Relaxed structures: InTaO4

In InTaO4, every In atom was replaced by Al or Ga. Each began in the structure of InTaO4, and the atoms and the lattice relaxed within its symmetry.

GaTaO4 (P2/c), held on the lattice of InTaO4, relaxed in PBEsol (VASP):
{"group": "P2/c", "cell": {"a": 4.841, "b": 5.808, "c": 5.169, "beta": 91.26}, "sites": [["Ga", "2f", 0.5, 0.3467, 0.75], ["O", "4g", 0.2133, 0.119, 0.9257], ["O", "4g", 0.2747, 0.3732, 0.4159], ["Ta", "2e", 0, 0.1682, 0.25]]}
